Relaxed structures: HfIrCuAl

Films of HfIrCuAl with (110) faces were cut to different thicknesses. Each has the bulk's composition, and bare surfaces. The in-plane lattice was held at the bulk's, and all atoms relaxed.

The (110) surface of HfIrCuAl (F-43m), 4.4 Å film, relaxed in r2SCAN:
8
Lattice="6.2525 0 0 0 4.4212 0 0 0 15.2021" pbc="T T F"
Hf 3.224 2.211 6.345
Cu 1.39 0 6.529
Al 6.179 2.211 6.658
Ir 4.838 0 6.799
Ir 1.711 2.211 8.403
Al 3.053 0 8.544
Cu 4.516 2.211 8.673
Hf 0.098 0 8.857

The (110) surface of HfIrCuAl (F-43m), 4.4 Å film, relaxed in PBEsol:
8
Lattice="6.2293 0 0 0 4.4047 0 0 0 15.2021" pbc="T T F"
Hf 3.213 2.202 6.344
Cu 1.388 0 6.549
Al 6.158 2.202 6.639
Ir 4.814 0 6.806
Ir 1.699 2.202 8.396
Al 3.044 0 8.564
Cu 4.503 2.202 8.653
Hf 0.098 0 8.858

The (110) surface of HfIrCuAl (F-43m), 4.4 Å film, relaxed in r2SCAN+SOC:
8
Lattice="6.2495 0 0 0 4.419 0 0 0 15.2021" pbc="T T F"
Hf 3.219 2.21 6.346
Cu 1.39 0 6.53
Al 6.177 2.21 6.66
Ir 4.838 0 6.789
Ir 1.713 2.21 8.413
Al 3.052 0 8.542
Cu 4.514 2.21 8.672
Hf 0.094 0 8.856

The (110) surface of HfIrCuAl (F-43m), 6.6 Å film, relaxed in r2SCAN:
12
Lattice="6.2525 0 0 0 4.4212 0 0 0 17.4041" pbc="T T F"
Hf 3.135 2.211 6.434
Cu 1.44 0 6.46
Al 6.17 2.211 6.544
Ir 4.748 0 6.658
Hf 0.075 0 8.702
Al 3.201 0 8.702
Ir 1.754 2.211 8.702
Cu 4.625 2.211 8.702
Ir 4.748 0 10.746
Cu 1.44 0 10.944
Al 6.17 2.211 10.86
Hf 3.135 2.211 10.97

The (110) surface of HfIrCuAl (F-43m), 6.6 Å film, relaxed in PBEsol:
12
Lattice="6.2293 0 0 0 4.4047 0 0 0 17.4041" pbc="T T F"
Hf 3.124 2.202 6.443
Cu 1.434 0 6.468
Al 6.154 2.202 6.547
Ir 4.727 0 6.664
Hf 0.074 0 8.702
Al 3.184 0 8.702
Ir 1.748 2.202 8.702
Cu 4.607 2.202 8.702
Ir 4.727 0 10.74
Cu 1.434 0 10.936
Al 6.154 2.202 10.857
Hf 3.124 2.202 10.961

The (110) surface of HfIrCuAl (F-43m), 6.6 Å film, relaxed in r2SCAN+SOC:
12
Lattice="6.2495 0 0 0 4.419 0 0 0 17.4041" pbc="T T F"
Hf 3.136 2.21 6.432
Cu 1.452 0 6.475
Al 6.165 2.21 6.548
Ir 4.743 0 6.654
Hf 0.072 0 8.702
Al 3.196 0 8.702
Ir 1.747 2.21 8.702
Cu 4.615 2.21 8.702
Ir 4.743 0 10.75
Cu 1.452 0 10.93
Al 6.165 2.21 10.856
Hf 3.136 2.21 10.972

The (110) surface of HfIrCuAl (F-43m), 8.8 Å film, relaxed in r2SCAN:
16
Lattice="6.2525 0 0 0 4.4212 0 0 0 19.6062" pbc="T T F"
Hf 3.17 2.211 6.381
Al 6.178 2.211 6.537
Cu 1.472 0 6.579
Ir 4.75 0 6.663
Ir 1.646 2.211 8.609
Cu 4.645 2.211 8.636
Al 3.143 0 8.652
Hf 0.006 0 8.761
Hf 3.132 2.211 10.846
Cu 1.519 0 10.97
Ir 4.772 0 10.997
Al 0.016 2.211 10.955
Ir 1.624 2.211 12.943
Cu 4.599 2.211 13.027
Al 3.052 0 13.069
Hf 0.044 0 13.226

The (110) surface of HfIrCuAl (F-43m), 8.8 Å film, relaxed in PBEsol:
16
Lattice="6.2293 0 0 0 4.4047 0 0 0 19.6062" pbc="T T F"
Hf 3.158 2.202 6.39
Al 6.158 2.202 6.538
Cu 1.473 0 6.6
Ir 4.728 0 6.677
Ir 1.636 2.202 8.611
Cu 4.628 2.202 8.632
Al 3.131 0 8.67
Hf 0.005 0 8.766
Hf 3.12 2.202 10.84
Al 0.017 2.202 10.937
Cu 1.513 0 10.974
Ir 4.751 0 10.995
Ir 1.613 2.202 12.929
Cu 4.587 2.202 13.006
Al 3.043 0 13.068
Hf 0.043 0 13.216

The (110) surface of HfIrCuAl (F-43m), 8.8 Å film, relaxed in r2SCAN+SOC:
16
Lattice="6.2495 0 0 0 4.419 0 0 0 19.6062" pbc="T T F"
Hf 3.17 2.21 6.381
Al 6.174 2.21 6.537
Cu 1.47 0 6.581
Ir 4.75 0 6.661
Ir 1.644 2.21 8.605
Cu 4.643 2.21 8.632
Al 3.142 0 8.651
Hf 0.005 0 8.765
Hf 3.13 2.21 10.841
Cu 1.518 0 10.974
Ir 4.769 0 11.001
Al 0.017 2.21 10.955
Ir 1.625 2.21 12.945
Cu 4.595 2.21 13.025
Al 3.049 0 13.07
Hf 0.046 0 13.225

The (110) surface of HfIrCuAl (F-43m), 11.0 Å film, relaxed in r2SCAN:
20
Lattice="6.2525 0 0 0 4.4212 0 0 0 21.8083" pbc="T T F"
Hf 3.175 2.211 6.383
Cu 1.476 0 6.56
Al 6.18 2.211 6.561
Ir 4.75 0 6.657
Al 3.146 0 8.639
Ir 1.658 2.211 8.603
Hf 0.022 0 8.743
Cu 4.625 2.211 8.716
Cu 1.605 0 10.904
Ir 4.659 0 10.904
Hf 3.077 2.211 10.904
Al 6.245 2.211 10.904
Hf 0.022 0 13.065
Cu 4.625 2.211 13.092
Al 3.146 0 13.169
Ir 1.658 2.211 13.205
Cu 1.476 0 15.248
Ir 4.75 0 15.151
Al 6.18 2.211 15.248
Hf 3.175 2.211 15.425

The (110) surface of HfIrCuAl (F-43m), 11.0 Å film, relaxed in PBEsol:
20
Lattice="6.2293 0 0 0 4.4047 0 0 0 21.8083" pbc="T T F"
Hf 3.164 2.202 6.395
Cu 1.476 0 6.582
Al 6.159 2.202 6.569
Ir 4.729 0 6.673
Ir 1.654 2.202 8.608
Al 3.133 0 8.655
Cu 4.605 2.202 8.718
Hf 0.022 0 8.751
Cu 1.596 0 10.904
Ir 4.641 0 10.904
Hf 3.065 2.202 10.904
Al 6.223 2.202 10.904
Hf 0.022 0 13.057
Cu 4.605 2.202 13.09
Al 3.133 0 13.153
Ir 1.654 2.202 13.201
Ir 4.729 0 15.135
Cu 1.476 0 15.227
Al 6.159 2.202 15.239
Hf 3.164 2.202 15.413

The (110) surface of HfIrCuAl (F-43m), 11.0 Å film, relaxed in r2SCAN+SOC:
20
Lattice="6.2495 0 0 0 4.419 0 0 0 21.8083" pbc="T T F"
Hf 3.175 2.21 6.385
Cu 1.478 0 6.563
Al 6.173 2.21 6.563
Ir 4.748 0 6.654
Al 3.146 0 8.639
Ir 1.655 2.21 8.605
Hf 0.022 0 8.745
Cu 4.621 2.21 8.715
Cu 1.608 0 10.904
Ir 4.658 0 10.904
Hf 3.078 2.21 10.904
Al 6.242 2.21 10.904
Hf 0.022 0 13.063
Cu 4.621 2.21 13.093
Al 3.146 0 13.17
Ir 1.655 2.21 13.203
Cu 1.478 0 15.245
Ir 4.748 0 15.155
Al 6.173 2.21 15.245
Hf 3.175 2.21 15.423
